Relaxed structures: Mn3Ga

In Mn3Ga, every Mn atom was replaced by Mg or Ru. Each began in the structure of Mn3Ga, and the atoms and the lattice relaxed within its symmetry.

Mn3Ga (I4/mmm), spin-polarized, relaxed in LDA (GPAW):
{"group": "I4/mmm", "cell": {"a": 3.626, "c": 6.888}, "sites": [["Ga", "2b", 0, 0, 0.5], ["Mn", "2a", 0, 0, 0], ["Mn", "4d", 0, 0.5, 0.25]]}

Mg3Ga (I4/mmm), relaxed in r2SCAN (our DFT code):
{"group": "I4/mmm", "cell": {"a": 4.31, "c": 8.729}, "sites": [["Ga", "2b", 0, 0, 0.5], ["Mg", "2a", 0, 0, 0], ["Mg", "4d", 0, 0.5, 0.25]]}

Mg3Ga (I4/mmm), relaxed in PBEsol (our DFT code):
{"group": "I4/mmm", "cell": {"a": 4.308, "c": 8.732}, "sites": [["Ga", "2b", 0, 0, 0.5], ["Mg", "2a", 0, 0, 0], ["Mg", "4d", 0, 0.5, 0.25]]}

Mg3Ga (I4/mmm), relaxed in LDA (GPAW):
{"group": "I4/mmm", "cell": {"a": 4.254, "c": 8.599}, "sites": [["Ga", "2b", 0, 0, 0.5], ["Mg", "2a", 0, 0, 0], ["Mg", "4d", 0, 0.5, 0.25]]}

Ru3Ga (I4/mmm), held on the lattice of Mn3Ga, relaxed in r2SCAN (our DFT code):
{"group": "I4/mmm", "cell": {"a": 3.817, "c": 7.312}, "sites": [["Ga", "2b", 0, 0, 0.5], ["Ru", "2a", 0, 0, 0], ["Ru", "4d", 0, 0.5, 0.25]]}

Ru3Ga (I4/mmm), held on the lattice of Mn3Ga, relaxed in PBEsol (our DFT code):
{"group": "I4/mmm", "cell": {"a": 3.709, "c": 6.94}, "sites": [["Ga", "2b", 0, 0, 0.5], ["Ru", "2a", 0, 0, 0], ["Ru", "4d", 0, 0.5, 0.25]]}

Ru3Ga (I4/mmm), held on the lattice of Mn3Ga, relaxed in LDA (GPAW):
{"group": "I4/mmm", "cell": {"a": 3.625, "c": 6.888}, "sites": [["Ga", "2b", 0, 0, 0.5], ["Ru", "2a", 0, 0, 0], ["Ru", "4d", 0, 0.5, 0.25]]}
